Orthorhombic ZrTiMn from first principles

ZrTiMn was built from ZrNbMn (Imma; itself made from HfW2 by substitution) by replacing Nb by Ti.

The geometry is from PBE (VASP, 500 eV cutoff) under symmetry constraints. Values from the machine-learned potential SevenNet-0 follow a separate relaxation.

Computing times, on virtual CPUs of a shared server
Method | k-points | One run
PBE (VASP) | 9×9×9 | 1.8 min on 6 CPUs
r2SCAN+rVV10 (VASP) | 9×9×9 | 5.8 min on 6 CPUs
SevenNet-0 | n/a | under 1 s on 1 CPU
One run is the wall time to compute the 6-atom cell from scratch, at fixed geometry with those k-points, plus any analysis of its bands, orbitals and charges, which differs between methods.

The density of states is a broadened average over interpolated bands, and can be 20% or more from the value at the Fermi level itself. The properties listed below are for a state with no moment on Mn. The formation energy's elemental references include antiferromagnetic fcc Mn.

The crystal is orthorhombic (Imma). Its primitive cell in JSON:
{"lattice_angstrom": [[-2.5112, 2.7761, 3.5422], [2.5112, -2.7761, 3.5422], [2.5112, 2.7761, -3.5422]], "species": ["Mn", "Mn", "Zr", "Zr", "Ti", "Ti"], "fractional": [[0.0, 0.5, 0.0], [0.0, 0.0, 0.5], [0.6329, 0.8829, 0.75], [0.3671, 0.1171, 0.25], [0.0, 0.5, 0.5], [0.5, 0.5, 0.0]]}

Method | Formation energy (eV/atom) | Volume per atom (Å³) | Bulk modulus (GPa) | Density of states at E_F (states/eV per atom)
PBE | −0.149 | 16.46 | n/a | 0.95
SevenNet-0 | −0.121 | 16.60 | 150 | n/a

It has no band gap in PBE, and the states at the Fermi level are mainly Mn d and Ti d.

At 0 K, SevenNet-0 finds it unstable, with imaginary vibration at the zone centre (down to 58i cm⁻¹).